LaPdAsF (P4/nmm)

This crystal was derived from LaRhAsF (P4/nmm) by replacing Rh by Pd.

Our DFT code relaxed the cell in r2SCAN, with our DFT code's soft PAW datasets, plane waves to 500 eV, Gaussian smearing of 0.1 eV. A copy was also relaxed with the hybrid HSE06 (our DFT code), PBEsol (our DFT code) and the machine-learned potential PET-MAD-S 1.6.

Computing times, on virtual CPUs of a shared AMD EPYC server
Method | k-points | One run
r2SCAN (our DFT code) | 9×9×4 | 47 s on 1 CPU
r2SCAN (VASP) | 9×9×4 | not given
PBEsol (our DFT code) | 9×9×4 | 36 s on 1 CPU
r2SCAN+SOC (our DFT code) | 9×9×4 | 68 s on 2 CPUs
HSE06 (our DFT code) | 7×7×3 | 42 s on 4 CPUs
PET-MAD-S 1.6 | n/a | under 1 s on 1 CPU
PBEsol+DMFT (w2dynamics) | 8×8×4 | not given
One run is the wall time to compute the 8-atom cell from scratch, at fixed geometry with those k-points, plus any analysis of its bands, orbitals and charges, which differs between methods. DMFT's k-points and times are for primitive cells, which can have fewer atoms, and one run covers its bands and all the iterations of its loop.

HSE06 tends to make a metal's bands too wide and its moments too large, so a GGA is often nearer to measurement. The density of states is a broadened average over interpolated bands, and can be 20% or more from the value at the Fermi level itself.

The crystal is tetragonal, P4/nmm (No. 129, origin choice 1), with a = 4.120 Å, c = 8.628 Å. Its sites are F 2b (0, 0, 1/2); As 2c (0, 1/2, 0.176); Pd 2a (0, 0, 0); La 2c (1/2, 0, 0.317).

Property | r2SCAN | HSE06 | PBEsol | PET-MAD-S 1.6
Formation energy (eV/atom) | −2.189 | −2.169 | −2.020 | −2.236
Volume per atom (Å³) | 18.31 | 18.27 | 17.72 | 18.08
Bulk modulus (GPa) | n/a | n/a | 106 | 96
Density of states at E_F (states/eV per atom) | 0.90 | 0.74 | 0.91 | n/a
Shear modulus (GPa) | n/a | n/a | 42 | 39
Debye temperature from elasticity (K) | n/a | n/a | 294 | 283
Highest phonon at Γ (cm⁻¹) | n/a | n/a | 250 | 269

It has no band gap in r2SCAN, and the states at the Fermi level are mainly As p and Pd d. It has none in HSE06 either. Dynamical mean-field theory (PBEsol+DMFT in w2dynamics; U = 5.2 eV and J = 0.7 eV on Pd d; a static U of 2 eV on As p and 12 eV on F p; no 4f states) describes the paramagnet at 600 K. Such results depend on U and J, and some true Mott insulators stay metals. The paramagnet is a Fermi liquid. It has a mass enhancement of 1.0 and no large unscreened d moment.

At 0 K, PBEsol finds no imaginary vibration at the zone centre.